Relaxed structures: Ru3Co3Ni

Biaxial strain was applied to Ru3Co3Ni in the (001) plane. Positive strain is tensile. The atoms and the rest of the lattice relaxed, so that the only stress is the imposed one.

Ru3Co3Ni (I4mm), -1.5% biaxial strain in the (001) plane, spin-polarized, relaxed in PBEsol:
{"group": "I4mm", "cell": {"a": 2.539, "c": 24.98}, "sites": [["Co", "2a", 0, 0, 0.1457], ["Co", "2a", 0, 0, 0.4245], ["Co", "2a", 0, 0, 0.858], ["Ni", "2a", 0, 0, 0.7137], ["Ru", "2a", 0, 0, 0.2872], ["Ru", "2a", 0, 0, 0.5747], ["Ru", "2a", 0, 0, 0.9962]]}

Ru3Co3Ni (I4mm), -1.5% biaxial strain in the (001) plane, spin-polarized, relaxed in r2SCAN (doubtful):
{"group": "I4mm", "cell": {"a": 2.588, "c": 25.355}, "sites": [["Co", "2a", 0, 0, 0.1468], ["Co", "2a", 0, 0, 0.424], ["Co", "2a", 0, 0, 0.8594], ["Ni", "2a", 0, 0, 0.7126], ["Ru", "2a", 0, 0, 0.2856], ["Ru", "2a", 0, 0, 0.5732], ["Ru", "2a", 0, 0, 0.9984]]}

Ru3Co3Ni (I4mm), -3% biaxial strain in the (001) plane, spin-polarized, relaxed in PBEsol:
{"group": "I4mm", "cell": {"a": 2.501, "c": 25.376}, "sites": [["Co", "2a", 0, 0, 0.1455], ["Co", "2a", 0, 0, 0.4248], ["Co", "2a", 0, 0, 0.8581], ["Ni", "2a", 0, 0, 0.7136], ["Ru", "2a", 0, 0, 0.2872], ["Ru", "2a", 0, 0, 0.5746], ["Ru", "2a", 0, 0, 0.9962]]}

Ru3Co3Ni (I4mm), -3% biaxial strain in the (001) plane, spin-polarized, relaxed in r2SCAN (doubtful):
{"group": "I4mm", "cell": {"a": 2.549, "c": 25.802}, "sites": [["Co", "2a", 0, 0, 0.1467], ["Co", "2a", 0, 0, 0.4242], ["Co", "2a", 0, 0, 0.8592], ["Ni", "2a", 0, 0, 0.7127], ["Ru", "2a", 0, 0, 0.2855], ["Ru", "2a", 0, 0, 0.5733], ["Ru", "2a", 0, 0, 0.9985]]}

Ru3Co3Ni (I4mm), -4.5% biaxial strain in the (001) plane, spin-polarized, relaxed in PBEsol:
{"group": "I4mm", "cell": {"a": 2.462, "c": 25.811}, "sites": [["Co", "2a", 0, 0, 0.1454], ["Co", "2a", 0, 0, 0.4249], ["Co", "2a", 0, 0, 0.8582], ["Ni", "2a", 0, 0, 0.7135], ["Ru", "2a", 0, 0, 0.287], ["Ru", "2a", 0, 0, 0.5746], ["Ru", "2a", 0, 0, 0.9963]]}

Ru3Co3Ni (I4mm), -4.5% biaxial strain in the (001) plane, spin-polarized, relaxed in r2SCAN (doubtful):
{"group": "I4mm", "cell": {"a": 2.509, "c": 26.275}, "sites": [["Co", "2a", 0, 0, 0.1467], ["Co", "2a", 0, 0, 0.4243], ["Co", "2a", 0, 0, 0.8591], ["Ni", "2a", 0, 0, 0.7128], ["Ru", "2a", 0, 0, 0.2853], ["Ru", "2a", 0, 0, 0.5734], ["Ru", "2a", 0, 0, 0.9984]]}

Ru3Co3Ni (I4mm), -4.5% biaxial strain in the (001) plane, other dimensions held, spin-polarized, relaxed in PBEsol:
{"group": "I4mm", "cell": {"a": 2.462, "c": 24.575}, "sites": [["Co", "2a", 0, 0, 0.1463], ["Co", "2a", 0, 0, 0.4242], ["Co", "2a", 0, 0, 0.8576], ["Ni", "2a", 0, 0, 0.7137], ["Ru", "2a", 0, 0, 0.2869], ["Ru", "2a", 0, 0, 0.5757], ["Ru", "2a", 0, 0, 0.9957]]}

Ru3Co3Ni (I4mm), -4.5% biaxial strain in the (001) plane, other dimensions held, spin-polarized, relaxed in r2SCAN (doubtful):
{"group": "I4mm", "cell": {"a": 2.509, "c": 24.861}, "sites": [["Co", "2a", 0, 0, 0.1474], ["Co", "2a", 0, 0, 0.4234], ["Co", "2a", 0, 0, 0.8588], ["Ni", "2a", 0, 0, 0.7129], ["Ru", "2a", 0, 0, 0.2862], ["Ru", "2a", 0, 0, 0.5743], ["Ru", "2a", 0, 0, 0.997]]}
